Relaxed structures: NiFe

In NiFe, every Fe atom was replaced by Mn or Mo. Each began in the structure of NiFe, and the atoms and the lattice relaxed within its symmetry.

NiFe (P-6m2), spin-polarized, relaxed in rev-vdW-DF2 (VASP):
{"group": "P-6m2", "cell": {"a": 2.489, "c": 4.092}, "sites": [["Fe", "1a", 0, 0, 0], ["Ni", "1d", "1/3", "2/3", 0.5]]}

NiFe (P-6m2), spin-polarized, relaxed in r2SCAN+rVV10 (VASP):
{"group": "P-6m2", "cell": {"a": 2.488, "c": 4.113}, "sites": [["Fe", "1a", 0, 0, 0], ["Ni", "1d", "1/3", "2/3", 0.5]]}

NiFe (P-6m2), spin-polarized, relaxed in WC (SIESTA):
{"group": "P-6m2", "cell": {"a": 2.478, "c": 4.077}, "sites": [["Fe", "1a", 0, 0, 0], ["Ni", "1d", "1/3", "2/3", 0.5]]}

NiMn (P-6m2), not the ground state, relaxed in rev-vdW-DF2 (VASP) (doubtful):
{"group": "P-6m2", "cell": {"a": 2.449, "c": 4.036}, "sites": [["Mn", "1a", 0, 0, 0], ["Ni", "1d", "1/3", "2/3", 0.5]]}

NiMn (P-6m2), not the ground state, relaxed in r2SCAN+rVV10 (VASP) (doubtful):
{"group": "P-6m2", "cell": {"a": 2.43, "c": 4.019}, "sites": [["Mn", "1a", 0, 0, 0], ["Ni", "1d", "1/3", "2/3", 0.5]]}

NiMn (P-6m2), not the ground state, relaxed in WC (SIESTA) (doubtful):
{"group": "P-6m2", "cell": {"a": 2.44, "c": 4.012}, "sites": [["Mn", "1a", 0, 0, 0], ["Ni", "1d", "1/3", "2/3", 0.5]]}

NiMo (P-6m2), unstable to distortion according to a learned potential, relaxed in rev-vdW-DF2 (VASP):
{"group": "P-6m2", "cell": {"a": 2.676, "c": 4.275}, "sites": [["Mo", "1a", 0, 0, 0], ["Ni", "1d", "1/3", "2/3", 0.5]]}

NiMo (P-6m2), unstable to distortion according to a learned potential, relaxed in r2SCAN+rVV10 (VASP):
{"group": "P-6m2", "cell": {"a": 2.665, "c": 4.267}, "sites": [["Mo", "1a", 0, 0, 0], ["Ni", "1d", "1/3", "2/3", 0.5]]}

NiMo (P-6m2), unstable to distortion according to a learned potential, relaxed in WC (SIESTA):
{"group": "P-6m2", "cell": {"a": 2.669, "c": 4.249}, "sites": [["Mo", "1a", 0, 0, 0], ["Ni", "1d", "1/3", "2/3", 0.5]]}

NiMo (P-6m2), held on the lattice of NiFe, spin-polarized, relaxed in PBEsol (Quantum ESPRESSO):
{"group": "P-6m2", "cell": {"a": 2.473, "c": 4.06}, "sites": [["Mo", "1a", 0, 0, 0], ["Ni", "1d", "1/3", "2/3", 0.5]]}

NiMo (P-6m2), held on the lattice of NiFe, spin-polarized, relaxed in rev-vdW-DF2 (VASP):
{"group": "P-6m2", "cell": {"a": 2.489, "c": 4.092}, "sites": [["Mo", "1a", 0, 0, 0], ["Ni", "1d", "1/3", "2/3", 0.5]]}

NiMo (P-6m2), held on the lattice of NiFe, spin-polarized, relaxed in r2SCAN+rVV10 (VASP):
{"group": "P-6m2", "cell": {"a": 2.488, "c": 4.113}, "sites": [["Mo", "1a", 0, 0, 0], ["Ni", "1d", "1/3", "2/3", 0.5]]}

NiMo (P-6m2), held on the lattice of NiFe, spin-polarized, relaxed in WC (SIESTA):
{"group": "P-6m2", "cell": {"a": 2.478, "c": 4.077}, "sites": [["Mo", "1a", 0, 0, 0], ["Ni", "1d", "1/3", "2/3", 0.5]]}
